Hexagonal Lu6PdIn2 from first principles

This crystal was modelled from Y6PdIn2 (P-62m) by replacing Y by Lu.

How was it computed?
We optimised the atoms and lattice with plane-wave r2SCAN in VASP, keeping the symmetry. We then ran the hybrid HSE06 (VASP) on the result. For comparison we relaxed it with PBEsol (VASP) and the machine-learned potential PET-OMat-S.

Computing times, on virtual CPUs of a shared Intel Xeon server
Method | k-points | One run
r2SCAN (VASP) | 4×4×8 | not given
r2SCAN (GPAW) | 4×4×8 | 22 min on 8 CPUs
PBEsol (VASP) | 4×4×8 | not given
LAK (VASP) | 4×4×8 | not given
mTASK (VASP) | 4×4×8 | not given
HSE06 (VASP) | 4×4×8 | not given
PET-OMat-S | n/a | under 1 s on 1 CPU
One run is the wall time to compute the 9-atom cell from scratch, at fixed geometry with those k-points, plus any analysis of its bands, orbitals and charges, which differs between methods. HSE06 (VASP) takes its exact exchange from every second k-point along each axis.

HSE06 tends to make a metal's bands too wide and its moments too large, so a GGA is often nearer to measurement. The density of states is a broadened average over interpolated bands, and can be 20% or more from the value at the Fermi level itself.

What does the calculation predict?
Property | Method and value
Formation energy (eV/atom) | r2SCAN gives −0.495, PBEsol gives −0.420, PET-OMat-S gives −0.440
Volume per atom (Å³) | r2SCAN gives 25.97, PBEsol gives 24.93, PET-OMat-S gives 26.15
Bulk modulus (GPa) | PET-OMat-S gives 56
Density of states at E_F (states/eV per atom) | r2SCAN gives 1.07, HSE06 gives 0.64, PBEsol gives 1.26

It has no band gap in r2SCAN, and the states at the Fermi level are mainly Lu d. It has none in HSE06 either.

What is known of its stability?
At 0 K, PET-OMat-S finds it unstable, with imaginary vibration in a supercell of 18 atoms (down to 27i cm⁻¹).

Where are the atoms?
The crystal is hexagonal (P-62m). Its primitive cell in POSCAR format:
Lu6PdIn2
1.0
7.3864 4.2645 0
-7.3864 4.2645 0
0 0 3.7098
Lu Pd In
6 1 2
Direct
0.3898 0 0
0.6102 0.6102 0
0 0.3898 0
0.7487 0 0.5
0.2513 0.2513 0.5
0 0.7487 0.5
0 0 0
0.3333 0.6667 0.5
0.6667 0.3333 0.5